Relaxed structures: InGaO3

In InGaO3, every In atom was replaced by Al or Sc. Each began in the structure of InGaO3, and the atoms and the lattice relaxed within its symmetry.

InGaO3 (R32), relaxed in revPBE (SIESTA):
{"group": "R32", "cell": {"a": 5.409, "c": 14.242}, "sites": [["Ga", "6c", 0, 0, 0.3942], ["In", "6c", 0, 0, 0.1086], ["O", "9d", 0, 0.3216, 0], ["O", "9e", 0, 0.7228, 0.5]]}

AlGaO3 (R32), relaxed in PBE (VASP):
{"group": "R32", "cell": {"a": 4.941, "c": 13.369}, "sites": [["Al", "6c", 0, 0, 0.1033], ["Ga", "6c", 0, 0, 0.3952], ["O", "9d", 0, 0.2928, 0], ["O", "9e", 0, 0.6822, 0.5]]}

AlGaO3 (R32), relaxed in LDA (GPAW):
{"group": "R32", "cell": {"a": 4.881, "c": 13.166}, "sites": [["Al", "6c", 0, 0, 0.1029], ["Ga", "6c", 0, 0, 0.3961], ["O", "9d", 0, 0.2908, 0], ["O", "9e", 0, 0.6835, 0.5]]}

AlGaO3 (R32), relaxed in r2SCAN (GPAW):
{"group": "R32", "cell": {"a": 4.902, "c": 13.26}, "sites": [["Al", "6c", 0, 0, 0.1029], ["Ga", "6c", 0, 0, 0.3963], ["O", "9d", 0, 0.2926, 0], ["O", "9e", 0, 0.6835, 0.5]]}

AlGaO3 (R32), relaxed in revPBE (SIESTA):
{"group": "R32", "cell": {"a": 4.986, "c": 13.408}, "sites": [["Al", "6c", 0, 0, 0.1038], ["Ga", "6c", 0, 0, 0.3944], ["O", "9d", 0, 0.291, 0], ["O", "9e", 0, 0.6822, 0.5]]}

ScGaO3 (R32), relaxed in PBE (VASP):
{"group": "R32", "cell": {"a": 5.21, "c": 14.113}, "sites": [["Ga", "6c", 0, 0, 0.395], ["O", "9d", 0, 0.3148, 0], ["O", "9e", 0, 0.7092, 0.5], ["Sc", "6c", 0, 0, 0.1063]]}

ScGaO3 (R32), relaxed in revPBE (SIESTA):
{"group": "R32", "cell": {"a": 5.256, "c": 14.178}, "sites": [["Ga", "6c", 0, 0, 0.3946], ["O", "9d", 0, 0.3117, 0], ["O", "9e", 0, 0.7083, 0.5], ["Sc", "6c", 0, 0, 0.107]]}

ScGaO3 (R32), held on the lattice of InGaO3, relaxed in PBE (VASP):
{"group": "R32", "cell": {"a": 5.345, "c": 14.124}, "sites": [["Ga", "6c", 0, 0, 0.3949], ["O", "9d", 0, 0.3134, 0], ["O", "9e", 0, 0.7093, 0.5], ["Sc", "6c", 0, 0, 0.1074]]}

ScGaO3 (R32), held on the lattice of InGaO3, relaxed in LDA (GPAW):
{"group": "R32", "cell": {"a": 5.242, "c": 13.801}, "sites": [["Ga", "6c", 0, 0, 0.3956], ["O", "9d", 0, 0.3107, 0], ["O", "9e", 0, 0.7099, 0.5], ["Sc", "6c", 0, 0, 0.1072]]}

ScGaO3 (R32), held on the lattice of InGaO3, relaxed in r2SCAN (GPAW):
{"group": "R32", "cell": {"a": 5.278, "c": 13.941}, "sites": [["Ga", "6c", 0, 0, 0.3958], ["O", "9d", 0, 0.3143, 0], ["O", "9e", 0, 0.7112, 0.5], ["Sc", "6c", 0, 0, 0.1071]]}

ScGaO3 (R32), held on the lattice of InGaO3, relaxed in revPBE (SIESTA):
{"group": "R32", "cell": {"a": 5.409, "c": 14.242}, "sites": [["Ga", "6c", 0, 0, 0.3946], ["O", "9d", 0, 0.3101, 0], ["O", "9e", 0, 0.7083, 0.5], ["Sc", "6c", 0, 0, 0.108]]}
